Relaxed structures: InSbTe2

The In and Sb atoms of InSbTe2 were arranged in different patterns on the sites that they share. All patterns used one cell of 16 atoms with 8 of these sites, and the atoms and the lattice relaxed.

InSbTe2 (Imma), relaxed in PBEsol (VASP):
{"group": "Imma", "cell": {"a": 8.786, "b": 12.5, "c": 8.803}, "sites": [["In", "4a", 0, 0, 0], ["In", "4d", 0.25, 0.25, 0.75], ["Sb", "4b", 0, 0, 0.5], ["Sb", "4c", 0.25, 0.25, 0.25], ["Te", "4e", 0, 0.25, 0.0042], ["Te", "4e", 0, 0.25, 0.4971], ["Te", "8g", 0.25, 0.0012, 0.25]]}

InSbTe2 (Fd-3m), relaxed in PBEsol (VASP):
{"group": "Fd-3m", "origin": 2, "cell": {"a": 12.537}, "sites": [["In", "16c", 0, 0, 0], ["Sb", "16d", 0, 0, 0.5], ["Te", "32e", 0.0031, 0.0031, 0.7469]]}
